Relaxed structures: Hf2TaS3Se3

Biaxial strain was applied to Hf2TaS3Se3 in the (0001) plane. Positive strain is tensile. Indices refer to the conventional cell of the ordered crystal (P3m1). The atoms and the rest of the lattice relaxed, so that the only stress is the imposed one.

Hf2TaS3Se3 (P3m1), -1.2% biaxial strain in the (0001) plane, relaxed in PBE+D3(BJ) (GPAW):
{"group": "P3m1", "cell": {"a": 3.527, "c": 17.835}, "sites": [["Hf", "1a", 0, 0, 0.6591], ["Hf", "1a", 0, 0, 0.995], ["S", "1b", "1/3", "2/3", 0.4224], ["S", "1c", "2/3", "1/3", 0.5764], ["S", "1c", "2/3", "1/3", 0.9125], ["Se", "1b", "1/3", "2/3", 0.0898], ["Se", "1b", "1/3", "2/3", 0.7536], ["Se", "1c", "2/3", "1/3", 0.2494], ["Ta", "1a", 0, 0, 0.3418]]}

Hf2TaS3Se3 (P3m1), -2.4% biaxial strain in the (0001) plane, relaxed in PBE+D3(BJ) (GPAW):
{"group": "P3m1", "cell": {"a": 3.485, "c": 17.918}, "sites": [["Hf", "1a", 0, 0, 0.6591], ["Hf", "1a", 0, 0, 0.9948], ["S", "1b", "1/3", "2/3", 0.4233], ["S", "1c", "2/3", "1/3", 0.5757], ["S", "1c", "2/3", "1/3", 0.9115], ["Se", "1b", "1/3", "2/3", 0.0903], ["Se", "1b", "1/3", "2/3", 0.7544], ["Se", "1c", "2/3", "1/3", 0.2489], ["Ta", "1a", 0, 0, 0.3419]]}

Hf2TaS3Se3 (P3m1), -3.6% biaxial strain in the (0001) plane, relaxed in PBE+D3(BJ) (GPAW):
{"group": "P3m1", "cell": {"a": 3.442, "c": 18.005}, "sites": [["Hf", "1a", 0, 0, 0.6591], ["Hf", "1a", 0, 0, 0.9946], ["S", "1b", "1/3", "2/3", 0.4242], ["S", "1c", "2/3", "1/3", 0.575], ["S", "1c", "2/3", "1/3", 0.9106], ["Se", "1b", "1/3", "2/3", 0.0908], ["Se", "1b", "1/3", "2/3", 0.755], ["Se", "1c", "2/3", "1/3", 0.2486], ["Ta", "1a", 0, 0, 0.3421]]}

Hf2TaS3Se3 (P3m1), -3.6% biaxial strain in the (0001) plane, other dimensions held, relaxed in PBE+D3(BJ) (GPAW):
{"group": "P3m1", "cell": {"a": 3.442, "c": 17.757}, "sites": [["Hf", "1a", 0, 0, 0.6591], ["Hf", "1a", 0, 0, 0.9947], ["S", "1b", "1/3", "2/3", 0.4251], ["S", "1c", "2/3", "1/3", 0.574], ["S", "1c", "2/3", "1/3", 0.9097], ["Se", "1b", "1/3", "2/3", 0.0919], ["Se", "1b", "1/3", "2/3", 0.7561], ["Se", "1c", "2/3", "1/3", 0.2475], ["Ta", "1a", 0, 0, 0.342]]}
